Relaxed structures: HgF

The crystal structure of HgF was changed from I4/mmm to zinc blende or wurtzite. The composition was held, and the atoms and the lattice relaxed within each structure's symmetry.

HgF (F-43m), unstable to distortion according to a learned potential, relaxed in r2SCAN+D3(BJ) (VASP):
{"group": "F-43m", "cell": {"a": 5.553}, "sites": [["F", "4d", 0.25, 0.25, 0.75], ["Hg", "4a", 0, 0, 0]]}

HgF (F-43m), unstable to distortion according to a learned potential, relaxed in rev-vdW-DF2 (VASP):
{"group": "F-43m", "cell": {"a": 5.618}, "sites": [["F", "4d", 0.25, 0.25, 0.75], ["Hg", "4a", 0, 0, 0]]}

HgF (P63mc), unstable to distortion according to a learned potential, relaxed in r2SCAN+D3(BJ) (VASP):
{"group": "P6_3mc", "cell": {"a": 3.108, "c": 8.197}, "sites": [["F", "2b", "1/3", "2/3", 0.3357], ["Hg", "2b", "1/3", "2/3", 0.0403]]}

HgF (P63mc), unstable to distortion according to a learned potential, relaxed in rev-vdW-DF2 (VASP):
{"group": "P6_3mc", "cell": {"a": 3.156, "c": 8.221}, "sites": [["F", "2b", "1/3", "2/3", 0.336], ["Hg", "2b", "1/3", "2/3", 0.04]]}
